Relaxed structures: ZrIrAs

The As and Zr atoms of ZrIrAs were arranged in different patterns on the sites that they share. All patterns used one cell of 12 atoms with 8 of these sites, and the atoms and the lattice relaxed.

ZrIrAs (F-43m), relaxed in r2SCAN:
{"group": "F-43m", "cell": {"a": 6.124}, "sites": [["As", "4b", 0, 0, 0.5], ["Ir", "4d", 0.25, 0.25, 0.75], ["Zr", "4a", 0, 0, 0]]}

ZrIrAs (F-43m), relaxed in PBEsol:
{"group": "F-43m", "cell": {"a": 6.088}, "sites": [["As", "4b", 0, 0, 0.5], ["Ir", "4d", 0.25, 0.25, 0.75], ["Zr", "4a", 0, 0, 0]]}

ZrIrAs (P42/mmc), relaxed in r2SCAN:
{"group": "P4_2/mmc", "cell": {"a": 4.232, "c": 6.573}, "sites": [["As", "2e", 0, 0, 0.25], ["Ir", "2d", 0, 0.5, 0.5], ["Zr", "2f", 0.5, 0.5, 0.25]]}

ZrIrAs (P42/mmc), relaxed in PBEsol:
{"group": "P4_2/mmc", "cell": {"a": 4.209, "c": 6.521}, "sites": [["As", "2e", 0, 0, 0.25], ["Ir", "2d", 0, 0.5, 0.5], ["Zr", "2f", 0.5, 0.5, 0.25]]}

ZrIrAs (P42/mmc), relaxed in r2SCAN+SOC:
{"group": "P4_2/mmc", "cell": {"a": 4.232, "c": 6.57}, "sites": [["As", "2e", 0, 0, 0.25], ["Ir", "2d", 0, 0.5, 0.5], ["Zr", "2f", 0.5, 0.5, 0.25]]}

ZrIrAs (P-43m), relaxed in PBEsol:
{"group": "P-43m", "cell": {"a": 6.181}, "sites": [["As", "1b", 0.5, 0.5, 0.5], ["As", "3c", 0, 0.5, 0.5], ["Ir", "4e", 0.2497, 0.2497, 0.2497], ["Zr", "1a", 0, 0, 0], ["Zr", "3d", 0, 0, 0.5]]}

ZrIrAs (P-43m), relaxed in r2SCAN+SOC:
{"group": "P-43m", "cell": {"a": 6.219}, "sites": [["As", "1b", 0.5, 0.5, 0.5], ["As", "3c", 0, 0.5, 0.5], ["Ir", "4e", 0.2503, 0.2503, 0.2503], ["Zr", "1a", 0, 0, 0], ["Zr", "3d", 0, 0, 0.5]]}

ZrIrAs (P4/nmm), relaxed in PBEsol:
{"group": "P4/nmm", "origin": 2, "cell": {"a": 4.545, "c": 5.715}, "sites": [["As", "2b", 0.25, 0.75, 0.5], ["Ir", "2c", 0.25, 0.25, 0.7392], ["Zr", "2a", 0.25, 0.75, 0]]}

ZrIrAs (P4/nmm), relaxed in r2SCAN+SOC:
{"group": "P4/nmm", "origin": 2, "cell": {"a": 4.579, "c": 5.736}, "sites": [["As", "2b", 0.25, 0.75, 0.5], ["Ir", "2c", 0.25, 0.25, 0.7365], ["Zr", "2a", 0.25, 0.75, 0]]}
